Relaxed structures: HfZr3Ti3In

In HfZr3Ti3In, every In atom was replaced by Mg, Ga or Sn. Each began in the structure of HfZr3Ti3In, and the atoms and the lattice relaxed within its symmetry.

HfZr3Ti3In (P3m1), relaxed in r2SCAN (VASP):
{"group": "P3m1", "cell": {"a": 6.201, "c": 9.941}, "sites": [["Hf", "1a", 0, 0, 0.0098], ["Hf", "1a", 0, 0, 0.4871], ["In", "1b", "1/3", "2/3", 0.2387], ["In", "1b", "1/3", "2/3", 0.7616], ["Ti", "3d", 0.3328, 0.1664, 0.2418], ["Ti", "3d", 0.5029, 0.0058, 0.0078], ["Zr", "3d", 0.0006, 0.5003, 0.4929], ["Zr", "3d", 0.3312, 0.1656, 0.7583]]}

HfZr3Ti3In (P3m1), relaxed in PBEsol (GPAW):
{"group": "P3m1", "cell": {"a": 6.108, "c": 9.844}, "sites": [["Hf", "1a", 0, 0, 0.0098], ["Hf", "1a", 0, 0, 0.4863], ["In", "1b", "1/3", "2/3", 0.2394], ["In", "1b", "1/3", "2/3", 0.7611], ["Ti", "3d", 0.3342, 0.1671, 0.2413], ["Ti", "3d", 0.503, 0.0061, 0.008], ["Zr", "3d", 0.3322, 0.1661, 0.7585], ["Zr", "3d", 0.5001, 0.0002, 0.4932]]}

HfZr3Ti3In (P3m1), relaxed in SOGGA (VASP):
{"group": "P3m1", "cell": {"a": 6.104, "c": 9.831}, "sites": [["Hf", "1a", 0, 0, 0.0097], ["Hf", "1a", 0, 0, 0.4865], ["In", "1b", "1/3", "2/3", 0.2392], ["In", "1b", "1/3", "2/3", 0.7614], ["Ti", "3d", 0.3338, 0.1669, 0.2415], ["Ti", "3d", 0.5032, 0.0063, 0.008], ["Zr", "3d", 0.3321, 0.1661, 0.7585], ["Zr", "3d", 0.5002, 0.0003, 0.4932]]}

HfZr3Ti3Mg (P3m1), relaxed in PBEsol (GPAW):
{"group": "P3m1", "cell": {"a": 6.134, "c": 9.805}, "sites": [["Hf", "1a", 0, 0, 0.0096], ["Hf", "1a", 0, 0, 0.4882], ["Mg", "1b", "1/3", "2/3", 0.2374], ["Mg", "1b", "1/3", "2/3", 0.7636], ["Ti", "3d", 0.3288, 0.1644, 0.2431], ["Ti", "3d", 0.509, 0.0181, 0.01], ["Zr", "3d", 0.3315, 0.1657, 0.7572], ["Zr", "3d", 0.502, 0.004, 0.4902]]}

HfZr3Ti3Mg (P3m1), relaxed in SOGGA (VASP):
{"group": "P3m1", "cell": {"a": 6.129, "c": 9.797}, "sites": [["Hf", "1a", 0, 0, 0.0096], ["Hf", "1a", 0, 0, 0.4881], ["Mg", "1b", "1/3", "2/3", 0.2374], ["Mg", "1b", "1/3", "2/3", 0.7637], ["Ti", "3d", 0.3284, 0.1642, 0.2431], ["Ti", "3d", 0.5093, 0.0186, 0.01], ["Zr", "3d", 0.3312, 0.1656, 0.7571], ["Zr", "3d", 0.502, 0.004, 0.4902]]}

HfZr3Ti3Ga (P3m1), relaxed in PBEsol (GPAW):
{"group": "P3m1", "cell": {"a": 6.039, "c": 9.683}, "sites": [["Ga", "1b", "1/3", "2/3", 0.2397], ["Ga", "1b", "1/3", "2/3", 0.7606], ["Hf", "1a", 0, 0, 0.0101], ["Hf", "1a", 0, 0, 0.4866], ["Ti", "3d", 0.01, 0.505, 0.009], ["Ti", "3d", 0.3339, 0.1669, 0.2412], ["Zr", "3d", 0.0063, 0.5031, 0.4921], ["Zr", "3d", 0.3321, 0.166, 0.7587]]}

HfZr3Ti3Ga (P3m1), relaxed in SOGGA (VASP):
{"group": "P3m1", "cell": {"a": 6.028, "c": 9.667}, "sites": [["Ga", "1b", "1/3", "2/3", 0.2395], ["Ga", "1b", "1/3", "2/3", 0.7608], ["Hf", "1a", 0, 0, 0.0101], ["Hf", "1a", 0, 0, 0.4868], ["Ti", "3d", 0.0101, 0.505, 0.009], ["Ti", "3d", 0.3332, 0.1666, 0.2413], ["Zr", "3d", 0.0063, 0.5031, 0.4919], ["Zr", "3d", 0.3318, 0.1659, 0.7587]]}

HfZr3Ti3Sn (P3m1), relaxed in PBEsol (GPAW):
{"group": "P3m1", "cell": {"a": 6.108, "c": 9.81}, "sites": [["Hf", "1a", 0, 0, 0.0109], ["Hf", "1a", 0, 0, 0.4836], ["Sn", "1b", "1/3", "2/3", 0.2395], ["Sn", "1b", "1/3", "2/3", 0.7615], ["Ti", "3d", 0.3396, 0.1698, 0.241], ["Ti", "3d", 0.5022, 0.0044, 0.0077], ["Zr", "3d", 0.0006, 0.5003, 0.494], ["Zr", "3d", 0.3339, 0.167, 0.7588]]}

HfZr3Ti3Sn (P3m1), relaxed in SOGGA (VASP):
{"group": "P3m1", "cell": {"a": 6.102, "c": 9.791}, "sites": [["Hf", "1a", 0, 0, 0.011], ["Hf", "1a", 0, 0, 0.4837], ["Sn", "1b", "1/3", "2/3", 0.2394], ["Sn", "1b", "1/3", "2/3", 0.7617], ["Ti", "3d", 0.3396, 0.1698, 0.2411], ["Ti", "3d", 0.5021, 0.0043, 0.0076], ["Zr", "3d", 0.0006, 0.5003, 0.494], ["Zr", "3d", 0.3338, 0.1669, 0.7587]]}
